Computed properties of CsRbScTlCl6 (F-43m)

CsRbScTlCl6 was built from Cs2ScTlCl6 (Fm-3m) by replacing 50% of the Cs by Rb in an ordered pattern.

Quantum ESPRESSO relaxed the cell in PBEsol, with GBRV 1.5 ultrasoft PBEsol pseudopotentials, cutoffs of 45 Ry for the orbitals and 360 Ry for the density, and Gaussian smearing of 0.02 eV. That geometry also served for the hybrid B3LYP (VASP). A copy was also relaxed with the machine-learned potential PET-OMat-S+D3(BJ).

Computing times, on virtual CPUs of a shared server
Method | k-points | One run
PBEsol (Quantum ESPRESSO) | 4×4×4 | 2.4 min on 4 CPUs
rSCAN (GPAW) | 4×4×4 | not given
B3LYP (VASP) | 2×2×2 | not given
PET-OMat-S+D3(BJ) | n/a | under 1 s on 1 CPU
One run is the wall time to compute the 10-atom cell from scratch, at fixed geometry with those k-points, plus any analysis of its bands, orbitals and charges, which differs between methods.

A machine-learned potential finds that this structure, once disturbed, distorts and gains at least 17 meV per atom. Spin-orbit coupling is left out of the properties listed below, though the crystal holds Tl.

The crystal is cubic (F-43m). Its primitive cell in extended XYZ format, in Å:
10
Lattice="-3.8555 -3.8555 5.4525 -3.8555 3.8555 5.4525 -7.711 0 0" pbc="T T T"
Cl -5.599 -2.112 5.453
Cl -7.711 0 2.465
Cl -9.823 2.112 5.453
Cl -5.599 2.112 5.453
Cl -9.823 -2.112 5.453
Cl -7.711 0 8.44
Sc 0 0 0
Rb -11.567 0 8.179
Cs -3.856 0 2.726
Tl -7.711 0 5.453

Sc has 6 Cl at 2.47 Å; Tl has 6 Cl at 2.99 Å.

Property | Method and value
Band gap (eV) | PBEsol gives 3.25, B3LYP gives 4.82
Formation energy (eV/atom) | PBEsol gives −1.919, PET-OMat-S+D3(BJ) gives −2.138
Volume per atom (Å³) | PBEsol gives 32.42, PET-OMat-S+D3(BJ) gives 33.31

In PBEsol the gap is direct; the valence edge is mainly Cl p and Tl s; the conduction edge is mainly Sc d.

At 0 K, PBEsol finds it unstable, with imaginary vibration at the zone centre (down to 51i cm⁻¹).